Relaxed structures: Ta3Ti2VC6

In Ta3Ti2VC6, one Ta atom in 6 (site 2 of 2) was replaced by Nb or W. All runs used one cell of 24 atoms, in which the atoms and the lattice relaxed.

Nb substituting for Ta (site 2 of 2) in Ta3Ti2VC6 (P-1), 1 in 6, relaxed in r2SCAN:
24
Lattice="-1.7735 -3.1008 5.0408 1.7715 -3.1012 -5.0418 8.0262 1.5532 0.0177" pbc="T T T"
C 8.298 -1.556 -4.571
Ta 3.829 -3.099 -3.362
C 2.33 -1.55 -2.903
V 0.885 -3.101 -2.521
C 7.467 -3.099 -2.122
Ta 5.968 -1.55 -1.662
C 4.451 -3.1 -1.245
C 4.45 0.002 -1.246
Ti 2.946 -4.65 -0.846
Ti 2.952 -1.549 -0.844
C 1.499 -3.093 -0.453
Nb -0.002 -4.652 -0.001
Ta -0.001 -1.551 0
C 6.525 -1.541 0.47
Ti 5.078 -3.1 0.862
Ti 5.073 0.001 0.861
C 3.572 -4.65 1.261
C 3.575 -1.55 1.264
Ta 2.057 -3.101 1.679
C 0.554 -1.55 2.129
V -0.887 -3.101 2.52
C 5.698 -3.099 2.929
Ta 4.195 -1.548 3.379
C -0.274 -3.108 4.588

Nb substituting for Ta (site 2 of 2) in Ta3Ti2VC6 (P-1), 1 in 6, relaxed in PBEsol:
24
Lattice="-1.7613 -3.0803 5.005 1.7591 -3.0814 -5.0065 7.9769 1.5432 0.0199" pbc="T T T"
C 8.244 -1.544 -4.53
Ta 3.806 -3.079 -3.338
C 2.307 -1.54 -2.879
V 0.879 -3.081 -2.504
C 7.428 -3.079 -2.108
Ta 5.929 -1.54 -1.649
C 4.418 -3.08 -1.23
C 4.418 0.002 -1.23
Ti 2.931 -4.62 -0.838
Ti 2.937 -1.539 -0.835
C 1.491 -3.075 -0.458
Nb -0.002 -4.621 -0.001
Ta -0.001 -1.54 0
C 6.484 -1.532 0.476
Ti 5.042 -3.08 0.855
Ti 5.039 0.001 0.855
C 3.555 -4.62 1.247
C 3.558 -1.54 1.249
Ta 2.046 -3.08 1.667
C 0.544 -1.539 2.12
V -0.881 -3.081 2.502
C 5.67 -3.079 2.904
Ta 4.169 -1.538 3.357
C -0.27 -3.086 4.548

Nb substituting for Ta (site 2 of 2) in Ta3Ti2VC6 (P-1), 1 in 6, relaxed in HSE06:
24
Lattice="-1.7636 -3.0858 5.0168 1.7613 -3.0861 -5.0178 7.9797 1.5459 0.0173" pbc="T T T"
C 8.247 -1.545 -4.543
Ta 3.8 -3.083 -3.349
C 2.308 -1.542 -2.885
V 0.88 -3.086 -2.509
C 7.432 -3.084 -2.116
Ta 5.94 -1.543 -1.652
C 4.42 -3.085 -1.234
C 4.42 0.002 -1.235
Ti 2.925 -4.627 -0.843
Ti 2.931 -1.541 -0.841
C 1.493 -3.081 -0.457
Nb -0.002 -4.629 -0.001
Ta -0.001 -1.543 0
C 6.485 -1.535 0.474
Ti 5.052 -3.085 0.859
Ti 5.048 0.001 0.858
C 3.556 -4.627 1.25
C 3.559 -1.542 1.252
Ta 2.038 -3.085 1.668
C 0.543 -1.542 2.126
V -0.882 -3.086 2.508
C 5.672 -3.084 2.908
Ta 4.177 -1.54 3.365
C -0.269 -3.09 4.56

W substituting for Ta (site 2 of 2) in Ta3Ti2VC6 (P-1), 1 in 6, relaxed in r2SCAN:
24
Lattice="-1.7724 -3.0923 5.0313 1.7706 -3.0919 -5.0317 8.0024 1.5483 0.0107" pbc="T T T"
C 8.296 -1.534 -4.566
Ta 3.82 -3.088 -3.358
V 0.885 -3.092 -2.516
C 7.462 -3.09 -2.099
Ta 5.952 -1.547 -1.663
C 4.438 -3.09 -1.245
C 4.437 0 -1.246
Ti 2.933 -4.636 -0.845
Ti 2.931 -1.544 -0.848
C 1.476 -3.102 -0.455
W -0.001 -4.638 0
Ta 0 -1.546 0
C 6.525 -1.554 0.465
Ti 5.067 -3.092 0.856
Ti 5.07 0 0.859
C 3.562 -4.638 1.255
C 3.565 -1.544 1.257
Ta 2.047 -3.092 1.673
C 0.538 -4.638 2.11
C 0.547 -1.546 2.123
V -0.887 -3.092 2.516
C 5.682 -3.09 2.919
Ta 4.182 -1.544 3.369
C -0.295 -3.082 4.577

W substituting for Ta (site 2 of 2) in Ta3Ti2VC6 (P-1), 1 in 6, relaxed in PBEsol:
24
Lattice="-1.7592 -3.0725 4.9962 1.7576 -3.073 -4.997 7.9559 1.5385 0.0153" pbc="T T T"
C 8.244 -1.523 -4.524
Ta 3.799 -3.071 -3.333
V 0.878 -3.073 -2.499
C 7.424 -3.071 -2.085
Ta 5.914 -1.537 -1.65
C 4.406 -3.071 -1.228
C 4.406 0 -1.229
Ti 2.922 -4.608 -0.836
Ti 2.918 -1.535 -0.839
C 1.469 -3.084 -0.459
W -0.001 -4.609 -0.001
Ta 0 -1.536 0
C 6.485 -1.546 0.472
Ti 5.032 -3.072 0.85
Ti 5.038 0.001 0.854
C 3.547 -4.609 1.242
C 3.55 -1.535 1.244
Ta 2.038 -3.072 1.663
C 0.529 -4.609 2.099
C 0.538 -1.536 2.115
V -0.88 -3.073 2.498
C 5.658 -3.071 2.896
Ta 4.157 -1.534 3.348
C -0.289 -3.06 4.539

W substituting for Ta (site 2 of 2) in Ta3Ti2VC6 (P-1), 1 in 6, relaxed in HSE06:
24
Lattice="-1.7648 -3.0787 5.0097 1.763 -3.078 -5.0099 7.9546 1.5415 0.0059" pbc="T T T"
C 8.243 -1.528 -4.542
Ta 3.79 -3.073 -3.348
C 2.29 -1.539 -2.902
V 0.881 -3.078 -2.505
C 7.427 -3.076 -2.102
Ta 5.926 -1.542 -1.656
C 4.408 -3.076 -1.236
C 4.407 0 -1.238
Ti 2.909 -4.615 -0.847
Ti 2.91 -1.536 -0.848
C 1.473 -3.087 -0.462
W -0.001 -4.617 0
Ta 0 -1.539 0
C 6.479 -1.546 0.467
Ti 5.043 -3.079 0.852
Ti 5.043 -0.001 0.854
C 3.544 -4.617 1.242
C 3.547 -1.537 1.244
Ta 2.025 -3.078 1.661
C 0.536 -1.539 2.12
V -0.883 -3.079 2.505
C 5.652 -3.076 2.895
Ta 4.164 -1.537 3.354
C -0.29 -3.069 4.549
